Relaxed structures: Ag2Ga2S3Te

Biaxial strain was applied to Ag2Ga2S3Te in the (001) plane. Positive strain is tensile. Indices refer to the conventional cell of the ordered crystal (C2). On the tetragonal axes of the simpler crystal in which Ga and Ag aren't told apart, (001) is of the type {101}. The atoms and the rest of the lattice relaxed, so that the only stress is the imposed one.

Ag2Ga2S3Te (C2), relaxed in LDA (CP2K):
{"group": "C2", "cell": {"a": 12.137, "b": 5.656, "c": 5.865, "beta": 117.1}, "sites": [["Ag", "4c", 0.143, 0.9997, 0.8699], ["Ga", "4c", 0.1288, 0.5431, 0.3931], ["S", "2b", 0, 0.7597, 0.5], ["S", "4c", 0.25, 0.7852, 0.2869], ["Te", "2a", 0, 0.2867, 0]]}

Ag2Ga2S3Te (C2), -3% biaxial strain in the (001) plane, relaxed in HSE06 (our DFT code):
{"group": "C2", "cell": {"a": 11.818, "b": 5.661, "c": 6.218, "beta": 117.33}, "sites": [["Ag", "4c", 0.1459, 0.9886, 0.8849], ["Ga", "4c", 0.1276, 0.5441, 0.391], ["S", "2b", 0, 0.7628, 0.5], ["S", "4c", 0.2452, 0.2866, 0.697], ["Te", "2a", 0, 0.301, 0]]}

Ag2Ga2S3Te (C2), -3% biaxial strain in the (001) plane, relaxed in PBEsol (our DFT code):
{"group": "C2", "cell": {"a": 11.82, "b": 5.542, "c": 6.109, "beta": 117.13}, "sites": [["Ag", "4c", 0.1491, 0.9881, 0.884], ["Ga", "4c", 0.1262, 0.5447, 0.39], ["S", "2b", 0, 0.773, 0.5], ["S", "4c", 0.2461, 0.2869, 0.705], ["Te", "2a", 0, 0.2902, 0]]}

Ag2Ga2S3Te (C2), -3% biaxial strain in the (001) plane, relaxed in r2SCAN (our DFT code):
{"group": "C2", "cell": {"a": 11.763, "b": 5.624, "c": 6.229, "beta": 117.4}, "sites": [["Ag", "4c", 0.1508, 0.9839, 0.8909], ["Ga", "4c", 0.1262, 0.5464, 0.3895], ["S", "2b", 0, 0.7695, 0.5], ["S", "4c", 0.2434, 0.2866, 0.6949], ["Te", "2a", 0, 0.2993, 0]]}

Ag2Ga2S3Te (C2), -3% biaxial strain in the (001) plane, relaxed in LDA (CP2K):
{"group": "C2", "cell": {"a": 11.771, "b": 5.487, "c": 6.065, "beta": 117.16}, "sites": [["Ag", "4c", 0.1508, 0.988, 0.8843], ["Ga", "4c", 0.1255, 0.545, 0.3896], ["S", "2b", 0, 0.7751, 0.5], ["S", "4c", 0.2463, 0.2866, 0.705], ["Te", "2a", 0, 0.2883, 0]]}

Ag2Ga2S3Te (C2), -1.5% biaxial strain in the (001) plane, relaxed in HSE06 (our DFT code):
{"group": "C2", "cell": {"a": 12.001, "b": 5.748, "c": 6.132, "beta": 117.43}, "sites": [["Ag", "4c", 0.1425, 0.9956, 0.8766], ["Ga", "4c", 0.1289, 0.5425, 0.3926], ["S", "2b", 0, 0.7544, 0.5], ["S", "4c", 0.2479, 0.2863, 0.7007], ["Te", "2a", 0, 0.2991, 0]]}

Ag2Ga2S3Te (C2), -1.5% biaxial strain in the (001) plane, relaxed in PBEsol (our DFT code):
{"group": "C2", "cell": {"a": 12.003, "b": 5.628, "c": 6.009, "beta": 117.08}, "sites": [["Ag", "4c", 0.1451, 0.9946, 0.8766], ["Ga", "4c", 0.1279, 0.5434, 0.3917], ["S", "2b", 0, 0.7648, 0.5], ["S", "4c", 0.2482, 0.2862, 0.709], ["Te", "2a", 0, 0.2892, 0]]}

Ag2Ga2S3Te (C2), -1.5% biaxial strain in the (001) plane, relaxed in r2SCAN (our DFT code):
{"group": "C2", "cell": {"a": 11.944, "b": 5.711, "c": 6.136, "beta": 117.44}, "sites": [["Ag", "4c", 0.1465, 0.9912, 0.883], ["Ga", "4c", 0.1278, 0.5445, 0.3913], ["S", "2b", 0, 0.7608, 0.5], ["S", "4c", 0.2462, 0.2861, 0.6991], ["Te", "2a", 0, 0.2979, 0]]}

Ag2Ga2S3Te (C2), -1.5% biaxial strain in the (001) plane, relaxed in LDA (CP2K):
{"group": "C2", "cell": {"a": 11.954, "b": 5.572, "c": 5.962, "beta": 117.08}, "sites": [["Ag", "4c", 0.1465, 0.9939, 0.877], ["Ga", "4c", 0.1273, 0.5439, 0.3915], ["S", "2b", 0, 0.7669, 0.5], ["S", "4c", 0.2482, 0.286, 0.7093], ["Te", "2a", 0, 0.2879, 0]]}

Ag2Ga2S3Te (C2), +1.5% biaxial strain in the (001) plane, relaxed in HSE06 (our DFT code):
{"group": "C2", "cell": {"a": 12.364, "b": 5.923, "c": 5.963, "beta": 117.73}, "sites": [["Ag", "4c", 0.1364, 0.0079, 0.8606], ["Ga", "4c", 0.1311, 0.5402, 0.3952], ["S", "2b", 0, 0.7404, 0.5], ["S", "4c", 0.2477, 0.7852, 0.2933], ["Te", "2a", 0, 0.2953, 0]]}

Ag2Ga2S3Te (C2), +1.5% biaxial strain in the (001) plane, relaxed in PBEsol (our DFT code):
{"group": "C2", "cell": {"a": 12.369, "b": 5.799, "c": 5.822, "beta": 117.29}, "sites": [["Ag", "4c", 0.1392, 0.0068, 0.8615], ["Ga", "4c", 0.1303, 0.5416, 0.3945], ["S", "2b", 0, 0.751, 0.5], ["S", "4c", 0.2479, 0.7846, 0.284], ["Te", "2a", 0, 0.2855, 0]]}

Ag2Ga2S3Te (C2), +1.5% biaxial strain in the (001) plane, relaxed in r2SCAN (our DFT code):
{"group": "C2", "cell": {"a": 12.305, "b": 5.885, "c": 5.954, "beta": 117.73}, "sites": [["Ag", "4c", 0.1394, 0.0061, 0.8624], ["Ga", "4c", 0.1305, 0.5409, 0.3941], ["S", "2b", 0, 0.7439, 0.5], ["S", "4c", 0.2478, 0.7861, 0.2922], ["Te", "2a", 0, 0.2924, 0]]}

Ag2Ga2S3Te (C2), +1.5% biaxial strain in the (001) plane, relaxed in LDA (CP2K):
{"group": "C2", "cell": {"a": 12.319, "b": 5.742, "c": 5.771, "beta": 117.19}, "sites": [["Ag", "4c", 0.1403, 0.0051, 0.863], ["Ga", "4c", 0.1299, 0.5425, 0.3945], ["S", "2b", 0, 0.7534, 0.5], ["S", "4c", 0.2484, 0.7843, 0.2837], ["Te", "2a", 0, 0.2853, 0]]}

Ag2Ga2S3Te (C2), +3% biaxial strain in the (001) plane, relaxed in HSE06 (our DFT code):
{"group": "C2", "cell": {"a": 12.546, "b": 6.011, "c": 5.88, "beta": 117.88}, "sites": [["Ag", "4c", 0.1336, 0.0133, 0.8522], ["Ga", "4c", 0.1321, 0.5395, 0.3964], ["S", "2b", 0, 0.7346, 0.5], ["S", "4c", 0.246, 0.7842, 0.2908], ["Te", "2a", 0, 0.2937, 0]]}

Ag2Ga2S3Te (C2), +3% biaxial strain in the (001) plane, relaxed in PBEsol (our DFT code):
{"group": "C2", "cell": {"a": 12.505, "b": 5.885, "c": 5.73, "beta": 117.0}, "sites": [["Ag", "4c", 0.1366, 0.9879, 0.4189], ["Ga", "4c", 0.1312, 0.459, 0.8666], ["S", "2b", 0, 0.2546, 0.5], ["S", "4c", 0.2465, 0.2166, 0.2119], ["Te", "2a", 0, 0.7161, 0]]}

Ag2Ga2S3Te (C2), +3% biaxial strain in the (001) plane, relaxed in r2SCAN (our DFT code):
{"group": "C2", "cell": {"a": 12.486, "b": 5.972, "c": 5.864, "beta": 117.93}, "sites": [["Ag", "4c", 0.1362, 0.0129, 0.8517], ["Ga", "4c", 0.1315, 0.5395, 0.3954], ["S", "2b", 0, 0.7369, 0.5], ["S", "4c", 0.2453, 0.7855, 0.2885], ["Te", "2a", 0, 0.2897, 0]]}

Ag2Ga2S3Te (C2), +3% biaxial strain in the (001) plane, relaxed in LDA (CP2K):
{"group": "C2", "cell": {"a": 12.446, "b": 5.826, "c": 5.678, "beta": 116.82}, "sites": [["Ag", "4c", 0.1381, 0.9899, 0.4191], ["Ga", "4c", 0.1309, 0.4578, 0.8659], ["S", "2b", 0, 0.2518, 0.5], ["S", "4c", 0.2471, 0.217, 0.2135], ["Te", "2a", 0, 0.7162, 0]]}

Ag2Ga2S3Te (C2), +3% biaxial strain in the (001) plane, other dimensions held, relaxed in HSE06 (our DFT code):
{"group": "C2", "cell": {"a": 12.548, "b": 6.011, "c": 6.086, "beta": 118.24}, "sites": [["Ag", "4c", 0.1326, 0.012, 0.8545], ["Ga", "4c", 0.1319, 0.5391, 0.3963], ["S", "2b", 0, 0.7348, 0.5], ["S", "4c", 0.2471, 0.7839, 0.2959], ["Te", "2a", 0, 0.2976, 0]]}

Ag2Ga2S3Te (C2), +3% biaxial strain in the (001) plane, other dimensions held, relaxed in PBEsol (our DFT code):
{"group": "C2", "cell": {"a": 12.551, "b": 5.885, "c": 5.952, "beta": 117.85}, "sites": [["Ag", "4c", 0.1368, 0.0096, 0.8598], ["Ga", "4c", 0.1308, 0.541, 0.3957], ["S", "2b", 0, 0.7476, 0.5], ["S", "4c", 0.2477, 0.7831, 0.2855], ["Te", "2a", 0, 0.2876, 0]]}

Ag2Ga2S3Te (C2), +3% biaxial strain in the (001) plane, other dimensions held, relaxed in r2SCAN (our DFT code):
{"group": "C2", "cell": {"a": 12.488, "b": 5.972, "c": 6.082, "beta": 118.22}, "sites": [["Ag", "4c", 0.1362, 0.0097, 0.8584], ["Ga", "4c", 0.1311, 0.5399, 0.3954], ["S", "2b", 0, 0.739, 0.5], ["S", "4c", 0.2473, 0.7847, 0.2944], ["Te", "2a", 0, 0.2948, 0]]}

Ag2Ga2S3Te (C2), +3% biaxial strain in the (001) plane, other dimensions held, relaxed in LDA (CP2K):
{"group": "C2", "cell": {"a": 12.501, "b": 5.826, "c": 5.902, "beta": 117.79}, "sites": [["Ag", "4c", 0.1384, 0.0074, 0.8624], ["Ga", "4c", 0.1304, 0.5422, 0.3956], ["S", "2b", 0, 0.7506, 0.5], ["S", "4c", 0.2482, 0.7827, 0.2846], ["Te", "2a", 0, 0.2872, 0]]}
